Relaxed structures: Cu2CdSiS4

In Cu2CdSiS4, one Cd atom in 4 was replaced by Ge or Pt. All runs used one cell of 32 atoms, in which the atoms and the lattice relaxed.

Ge substituting for Cd in Cu2CdSiS4 (Pmn21), 1 in 4, relaxed in r2SCAN:
32
Lattice="0 6.4158 6.2485 0 -6.3252 6.1549 7.7587 0.0453 6.2017" pbc="T T T"
Cd 0 -2.239 3.077
Cu 1.929 1.185 3.13
S 2.058 -1.013 3.924
S 0 2.038 4.044
Si 0 -4.339 6.2
Cu 1.892 -1.114 6.221
Cu 5.807 -1.09 6.208
Si 0 2.113 6.215
Cd 3.89 2.235 6.252
S 0 -2.283 6.815
S 0 4.175 6.782
S 1.728 -5.314 7.004
S 1.709 1.075 7
S 6.031 1.057 7.051
S 3.874 -1.797 7.207
Si 3.964 -1.966 9.347
Cu 1.949 1.163 9.284
Cu 5.83 1.231 9.331
Ge 0 -1.914 9.358
Si 3.794 4.405 9.393
S 3.906 -4.048 9.863
S 3.852 2.322 9.91
S 5.701 -0.968 10.126
S 2.323 -0.933 10.177
S 5.436 5.437 10.223
S 0 1.838 10.312
Cu 5.866 -1.069 12.423
Cu 1.952 -1.045 12.41
Cd 3.869 2.281 12.453
S 6.05 1.121 13.202
S 3.884 -1.752 13.409
Cu 5.81 1.208 15.486

Ge substituting for Cd in Cu2CdSiS4 (Pmn21), 1 in 4, relaxed in PBEsol:
32
Lattice="0 6.361 6.1985 0 -6.2776 6.1122 7.6889 0.0417 6.1553" pbc="T T T"
Cd 0 -2.235 3.053
Cu 1.911 1.171 3.106
S 2.021 -0.993 3.905
S 0 2.01 3.995
Si 0 -4.302 6.158
Cu 1.876 -1.109 6.176
Cu 5.759 -1.082 6.164
Si 0 2.09 6.167
Cd 3.854 2.22 6.197
S 0 4.159 6.732
S 0 -2.243 6.772
S 1.729 -5.285 6.963
S 1.712 1.047 6.955
S 5.959 1.034 7.006
S 3.839 -1.781 7.134
Cu 1.93 1.149 9.21
Si 3.934 -1.96 9.278
Ge 0 -1.885 9.304
Cu 5.778 1.213 9.261
Si 3.755 4.36 9.321
S 3.869 -4.048 9.791
S 3.82 2.271 9.834
S 5.668 -0.951 10.06
S 2.294 -0.915 10.109
S 0 1.804 10.213
S 5.395 5.404 10.153
Cu 5.813 -1.067 12.331
Cu 1.93 -1.041 12.32
Cd 3.835 2.262 12.352
S 5.977 1.089 13.111
S 3.85 -1.739 13.289
Cu 5.759 1.191 15.366

Pt substituting for Cd in Cu2CdSiS4 (Pmn21), 1 in 4, relaxed in r2SCAN:
32
Lattice="0 6.2495 6.1566 0 -6.4164 6.327 7.596 -0.0835 6.2418" pbc="T T T"
Cu 1.809 1.142 3.129
Cd 0 -2.192 3.241
S 2.143 -1.001 3.987
S 0 1.936 4.228
Cu 1.895 -1.178 6.243
Cu 5.738 -1.183 6.158
Cd 3.788 2.106 6.188
Si 0 -4.306 6.394
Si 0 1.977 6.372
S 0 -2.201 6.929
S 0 4.047 6.865
S 1.711 0.954 7.129
S 5.898 0.954 7.068
S 1.698 -5.379 7.153
S 3.825 -1.905 7.264
Pt 0 -2.634 9.22
Si 3.815 4.172 9.312
Si 3.781 -2.161 9.397
Cu 1.877 0.83 9.424
Cu 5.787 1.058 9.371
S 3.757 2.095 9.895
S 3.839 -4.238 9.98
S 5.649 4.987 10.037
S 1.947 -1.346 10.122
S 5.453 -1.085 10.229
S 0 1.742 10.411
Cu 1.858 -1.267 12.4
Cd 3.808 2.023 12.43
Cu 5.701 -1.262 12.485
S 5.885 0.87 13.371
S 3.771 -1.988 13.506
Cu 5.719 0.746 15.666

Pt substituting for Cd in Cu2CdSiS4 (Pmn21), 1 in 4, relaxed in PBEsol:
32
Lattice="0 6.2013 6.1069 0 -6.3669 6.2759 7.5278 -0.0828 6.1914" pbc="T T T"
Cu 1.803 1.134 3.099
Cd 0 -2.192 3.209
S 2.104 -0.979 3.957
S 0 1.908 4.171
Cu 5.685 -1.18 6.113
Cd 3.758 2.098 6.14
Cu 1.882 -1.161 6.187
Si 0 1.957 6.318
Si 0 -4.265 6.354
S 0 4.035 6.805
S 0 -2.157 6.876
S 5.829 0.928 7.018
S 1.699 -5.357 7.103
S 1.714 0.933 7.084
S 3.788 -1.879 7.185
Pt 0 -2.597 9.147
Si 3.784 4.14 9.24
Si 3.744 -2.144 9.324
Cu 5.724 1.051 9.29
Cu 1.862 0.825 9.352
S 3.725 2.055 9.822
S 3.803 -4.229 9.906
S 1.903 -1.329 10.048
S 5.624 4.955 9.964
S 5.424 -1.062 10.148
S 0 1.715 10.312
Cu 1.843 -1.262 12.304
Cd 3.77 2.015 12.332
Cu 5.646 -1.244 12.378
S 5.814 0.85 13.275
S 3.739 -1.962 13.376
Cu 5.666 0.742 15.544

Pt substituting for Cd in Cu2CdSiS4 (Pmn21), 1 in 4, relaxed in r2SCAN+rVV10:
32
Lattice="0 6.2104 6.1337 0 -6.3843 6.3116 7.5661 -0.0869 6.2227" pbc="T T T"
Cu 1.799 1.135 3.114
Cd 0 -2.177 3.236
S 2.134 -0.993 3.979
S 0 1.918 4.219
Cu 5.715 -1.183 6.135
Cu 1.891 -1.177 6.222
Cd 3.773 2.088 6.162
Si 0 -4.283 6.377
Si 0 1.963 6.358
S 0 4.03 6.846
S 0 -2.183 6.91
S 5.871 0.942 7.047
S 1.695 -5.355 7.136
S 1.708 0.943 7.114
S 3.812 -1.894 7.24
Pt 0 -2.625 9.194
Cu 5.767 1.048 9.336
Si 3.8 4.142 9.28
Si 3.766 -2.156 9.368
Cu 1.869 0.817 9.397
S 3.824 -4.229 9.95
S 3.742 2.068 9.861
S 5.633 4.95 10.004
S 1.933 -1.347 10.093
S 5.432 -1.079 10.201
S 0 1.723 10.376
Cu 1.851 -1.27 12.358
Cu 5.675 -1.264 12.444
Cd 3.794 2.001 12.385
S 5.858 0.856 13.337
S 3.754 -1.98 13.463
Cu 5.697 0.731 15.619
